Relaxed structures: SrWO4

One point defect at a time was put into SrWO4: O vacancy; W vacancy; W interstitial. The perfect cell has 24 atoms. Its lattice was held, and the atoms relaxed.

A neutral O vacancy in SrWO4 (I41/a), 24-atom cell, relaxed in PBEsol (GPAW):
23
Lattice="-2.7028 -2.7028 5.9215 2.7028 2.7028 5.9215 -5.4057 5.4057 0" pbc="T T T"
O -1.447 1.939 0.995
O -3.993 3.474 0.97
Sr -5.412 2.736 2.964
Sr -0.012 2.694 2.984
O -1.986 1.289 3.866
O -3.42 4.103 3.909
O -4.646 1.252 4.914
O -0.77 4.115 4.931
O 0.865 1.218 4.978
O -6.022 4.021 5.096
Sr -8.094 2.709 5.924
Sr -2.719 2.668 5.873
W -0.013 5.4 5.914
W -0.037 0.047 5.962
O -1.256 0.794 7.025
O -4.14 1.999 7.84
O -1.345 3.492 7.849
O 1.261 1.926 7.878
O -6.728 3.474 7.928
W -0.047 2.715 8.815
W -5.411 2.724 8.868
O -4.62 3.997 9.842
O -0.746 1.461 9.876

A neutral W vacancy in SrWO4 (I41/a), 24-atom cell, spin-polarized, relaxed in PBEsol (GPAW):
23
Lattice="-2.7028 -2.7028 5.9215 2.7028 2.7028 5.9215 -5.4057 5.4057 0" pbc="T T T"
Sr -0.047 0.034 0.027
O -1.314 2.027 0.883
O -3.995 3.38 1.05
Sr -5.406 2.703 3.036
W -2.703 5.406 2.998
O -2.166 0.915 3.608
O -3.418 4.109 3.994
O 0.674 1.273 4.902
O -0.674 4.133 4.902
O -4.713 1.399 5.025
O -6.098 4.007 5.025
W -5.387 0.03 5.928
Sr -2.656 2.669 5.949
W -5.424 5.376 5.928
O -1.388 0.676 6.804
O -4.114 4.729 6.972
O -4.107 1.988 7.926
O -6.705 3.418 7.926
O 0.923 2.154 8.082
O -0.923 3.252 8.082
Sr -2.703 0 8.82
O -0.537 1.788 9.529
O -4.691 4 9.916

A neutral W interstitial in SrWO4 (I41/a), 24-atom cell, relaxed in PBEsol (GPAW):
25
Lattice="-2.7028 -2.7028 5.9215 2.7028 2.7028 5.9215 -5.4057 5.4057 0" pbc="T T T"
Sr 0 0 0.062
O -1.549 1.841 0.923
O -3.857 3.564 0.923
Sr -0.312 2.654 3.009
Sr -5.094 2.751 3.009
O -1.658 0.944 4.158
O -3.748 4.462 4.158
O -4.383 1.128 4.852
O 0.906 1.417 4.919
O -6.311 3.988 4.919
O -1.023 4.278 4.852
W 0 0 5.631
Sr -2.703 2.703 6.043
O -1.295 0.825 6.811
O -4.111 4.581 6.811
O 1.245 1.708 7.904
O -6.651 3.697 7.904
O -4.266 2.015 8.023
O -1.14 3.39 8.023
W 0 0 8.195
W -0.01 2.5 9.065
W -5.396 2.906 9.065
O -1.063 1.101 9.796
O -4.343 4.305 9.796
W -2.703 2.703 11.732
